Relaxed structures: NbAsI

A uniaxial stress strained NbAsI along [100]. Positive strain is tensile. Indices refer to the conventional cell of the ordered crystal (Cm). The atoms and the rest of the lattice relaxed, so that the only stress is the imposed one.

NbAsI (Cm), -1.5% uniaxial strain along [100], relaxed in PBE (VASP):
{"group": "Cm", "cell": {"a": 19.211, "b": 3.625, "c": 6.69, "beta": 90.49}, "sites": [["As", "2a", 0.0613, 0.5, 0.258], ["As", "2a", 0.2738, 0.5, 0.753], ["As", "2a", 0.3964, 0.5, 0.193], ["I", "2a", 0.1091, 0, 0.7854], ["I", "2a", 0.2283, 0, 0.3268], ["I", "2a", 0.4356, 0, 0.7221], ["Nb", "2a", 0.1842, 0.5, 0.0297], ["Nb", "2a", 0.3173, 0, 0.9998], ["Nb", "2a", 0.494, 0.5, 0.4322]]}

NbAsI (Cm), -3% uniaxial strain along [100], relaxed in PBE (VASP):
{"group": "Cm", "cell": {"a": 18.923, "b": 3.613, "c": 6.929, "beta": 92.33}, "sites": [["As", "2a", 0.068, 0.5, 0.2805], ["As", "2a", 0.2655, 0.5, 0.7618], ["As", "2a", 0.405, 0.5, 0.1686], ["I", "2a", 0.0991, 0, 0.8215], ["I", "2a", 0.239, 0, 0.3237], ["I", "2a", 0.4218, 0, 0.6737], ["Nb", "2a", 0.1849, 0.5, 0.043], ["Nb", "2a", 0.3199, 0, 0.9938], ["Nb", "2a", 0.4968, 0.5, 0.4333]]}

NbAsI (Cm), -4.5% uniaxial strain along [100], relaxed in PBE (VASP):
{"group": "Cm", "cell": {"a": 18.664, "b": 3.612, "c": 7.012, "beta": 93.2}, "sites": [["As", "2a", 0.0708, 0.5, 0.2905], ["As", "2a", 0.2619, 0.5, 0.762], ["As", "2a", 0.4083, 0.5, 0.1616], ["I", "2a", 0.094, 0, 0.8345], ["I", "2a", 0.2434, 0, 0.3199], ["I", "2a", 0.4174, 0, 0.6606], ["Nb", "2a", 0.1851, 0.5, 0.0461], ["Nb", "2a", 0.3209, 0, 0.9885], ["Nb", "2a", 0.4982, 0.5, 0.4363]]}

NbAsI (Cm), -4.5% uniaxial strain along [100], other dimensions held, relaxed in PBE (VASP):
{"group": "Cm", "cell": {"a": 18.657, "b": 3.602, "c": 6.604, "beta": 90.15}, "sites": [["As", "2a", 0.1058, 0, 0.7966], ["As", "2a", 0.2237, 0, 0.2568], ["As", "2a", 0.44, 0, 0.7486], ["I", "2a", 0.0605, 0.5, 0.2587], ["I", "2a", 0.2741, 0.5, 0.6729], ["I", "2a", 0.3899, 0.5, 0.2297], ["Nb", "2a", 0.0055, 0, 0.5582], ["Nb", "2a", 0.1833, 0.5, 0.0027], ["Nb", "2a", 0.3172, 0, 0.9758]]}
